Crystal record: BiTaS2Se2 (P3m1)

The starting structure is that of MoSSe (P-3m1), with Mo replaced by equal parts of Bi and Ta in one ordered arrangement.

Our DFT code relaxed the cell in PBE+D3(BJ), with our DFT code's soft PAW datasets, plane waves to 420 eV, Gaussian smearing of 0.1 eV.

Computing times, on virtual CPUs of a shared Intel Xeon (Granite Rapids) server
Method | k-points | One run
PBE+D3(BJ) (our DFT code) | 13×13×3 | 61 s on 1 CPU
r2SCAN+rVV10 (VASP) | 13×13×3 | not given
One run is the wall time to compute the 6-atom cell from scratch, at fixed geometry with those k-points, plus any analysis of its bands, orbitals and charges, which differs between methods.

A machine-learned potential finds that this structure, once disturbed, distorts and gains at least 97 meV per atom. The density of states is a broadened average over interpolated bands, and can be 20% or more from the value at the Fermi level itself. The formation energy's elemental references include the S8 molecule. The k-mesh alone can make changes of about 3% in the density of states, so its trend here is hardly resolved.

The crystal is trigonal (P3m1). Its primitive cell in fractional coordinates:
a, b, c = 3.488, 3.488, 12.74 Å; α, β, γ = 90°, 90°, 120°
S 0.3333 0.6667 0.3797
S 0.6667 0.3333 0.5909
Se 0.6667 0.3333 0.9027
Se 0.3333 0.6667 0.1316
Ta 0 0 0.2644
Bi 0 0 0.7307

Property | PBE+D3(BJ)
Formation energy (eV/atom) | −0.429
Volume per atom (Å³) | 22.37
Bulk modulus (GPa) | 40
Density of states at E_F (states/eV per atom) | 0.71
Shear modulus (GPa) | 17

It has no band gap in PBE+D3(BJ), and the states at the Fermi level are mainly Ta d and Se p.